Rb3PbMn2F9 (P4/mmm)

The starting structure is that of K3MgCu2F9 (P4/mmm), with Cu replaced by Mn, K replaced by Rb, and Mg replaced by Pb.

VASP relaxed the atoms and the lattice in PBE+U, with PBE PAW potentials (F, Mn_pv, Rb_sv, Pb_d), a 520 eV cutoff, Gaussian smearing of 0.05 eV, U = 3.9 eV on Mn d and 5×5×2 k-points along the computed cell's own vectors. r2SCAN was run once at that geometry, with no U, from the same starting spins. The spins are collinear and spin–orbit coupling is left out, so no moment has an orbital part. An atom's moment is the part within a sphere round it, so the atoms' moments needn't add up to the cell's. In a test, such moments on V to Ni lay typically 0.2 to 0.4 μB from measured ordered moments. In a test, a search of spin orders like the one below ended with antiparallel spins for three in four known antiferromagnets, and with parallel ones for seven in eight ferromagnets.

Computing times, on virtual CPUs of a shared Intel Xeon server
Method | k-points | Work | Runs | Total CPU time
PBE+U (VASP) | 5×5×2 | 1 cell of 15 atoms, relaxed | 5 | 42 min
r2SCAN (VASP) | 5×5×2 | 1 cell of 15 atoms, fixed geometry | 1 | 25 min
A total includes any relaxation, mostly from another method's geometry, and further runs for band edges, spin states, other properties or references, whose cells and meshes can differ.

A machine-learned potential finds that the relaxed structure, once disturbed, distorts and gains about 31 meV per atom or more. The PBE+U formation energy is against the pure elements, each relaxed by the same method but with no U on Mn. It includes the fitted corrections of Wang et al. (2021) that the Materials Project uses: −0.462 eV for each F and −1.668 eV for each Mn. In a test on known compounds, such values lay typically 0.05 eV per atom from measured enthalpies, and over 0.18 in one case of ten. It doesn't show whether the crystal is stable against other compounds.

The crystal is tetragonal (P4/mmm). Its 15-atom cell in POSCAR format:
Rb3PbMn2F9
1.0
4.5707 0 0
0 4.5707 0
0 0 13.3456
F Mn Rb Pb
9 2 3 1
Direct
0.5 0 0
0.5 0 0.3437
0.5 0 0.6563
0.5 0.5 0.8102
0.5 0.5 0.1898
0.5 0.5 0.5
0 0.5 0
0 0.5 0.3437
0 0.5 0.6563
0.5 0.5 0.344
0.5 0.5 0.656
0 0 0.8103
0 0 0.1897
0 0 0.5
0.5 0.5 0

Spin moments in μB, in the same order of atoms:
PBE+U: 0.00 0.03 −0.03 −0.02 0.02 0.00 0.00 0.03 −0.03 4.68 −4.68 0.00 0.00 0.00 0.00
r2SCAN: 0.00 0.04 −0.04 −0.03 0.03 0.00 0.00 0.04 −0.04 4.62 −4.62 0.00 0.00 0.00 0.00

Net spin moment of the 15-atom cell: PBE+U gives 0.00 μB, r2SCAN gives 0.00 μB
Formation energy: PBE+U gives −2.901 eV/atom
Volume: PBE+U gives 18.59 Å³ per atom

In PBE+U the state given has antiparallel spins that cancel, and a gap at the computed k-points. Its spins started with sizes of 5 μB on Mn. The crystal was first relaxed from a start with parallel spins, and one other pattern of signs was then tried at that geometry. That lay 2 meV per atom of Mn below the first state, so it was relaxed in its turn and is the one given. The first had parallel spins, with a net moment of 10.00 μB for this cell. So small a difference leaves the true order open. The relaxation kept the symmetry of the atoms and their starting spins. Any distortions of under 0.02 Å were then averaged out.